Relaxed structures: Ag2Zn7

One point defect at a time was put into Ag2Zn7: Ag vacancy; H interstitial. The perfect cell has 27 atoms. Its lattice was held, and the atoms relaxed.

Ag2Zn7 (P-31m), relaxed in PBEsol (VASP):
{"group": "P-31m", "cell": {"a": 4.806, "c": 6.579}, "sites": [["Ag", "2c", "1/3", "2/3", 0], ["Zn", "1a", 0, 0, 0], ["Zn", "6k", 0, 0.3299, 0.3386]]}

A neutral Ag vacancy in Ag2Zn7 (P-31m), 27-atom cell, relaxed in PBEsol (VASP):
{"group": "R32", "cell": {"a": 8.324, "c": 19.737}, "sites": [["Ag", "6c", 0, 0, 0.1664], ["Ag", "9e", 0, 0.3202, 0.5], ["Zn", "9e", 0, 0.67, 0.5], ["Zn", "18f", 0.1039, 0.8864, 0.3889], ["Zn", "18f", 0.1074, 0.555, 0.7209], ["Zn", "18f", 0.1099, 0.5534, 0.3881]]}

A neutral H interstitial in Ag2Zn7 (P-31m), 27-atom cell, relaxed in PBEsol (VASP):
28
Lattice="4.8061 0 6.5789 -2.4031 4.1622 6.5789 -2.4031 -4.1622 6.5789" pbc="T T T"
Zn -0.815 1.326 2.246
Zn -1.462 -0.049 4.407
Zn 0.764 1.333 4.381
Zn -0.046 -0.049 6.606
Ag 2.379 1.339 6.619
Ag -0.028 2.727 6.604
Zn 1.497 -0.049 8.708
Zn -0.852 -1.426 8.822
Zn -0.852 1.328 8.822
Zn -3.218 2.739 8.825
Zn 1.592 2.755 8.824
Zn -0.838 4.113 8.831
H 1.615 -0.049 10.435
Zn -1.615 -0.049 10.945
Zn 3.173 2.743 10.942
Zn 0.687 -1.546 10.963
Zn 0.687 1.448 10.963
Zn -1.639 2.731 10.96
Zn 0.805 4.113 10.964
Ag 2.372 -1.439 13.163
Zn -0.026 -0.049 13.169
Ag -2.431 1.337 13.183
Ag 2.372 1.341 13.163
Ag -0.024 2.725 13.198
Zn 2.386 4.113 13.181
Zn 1.557 -0.049 15.389
Zn -0.811 1.309 15.403
Zn 0.77 1.321 17.521
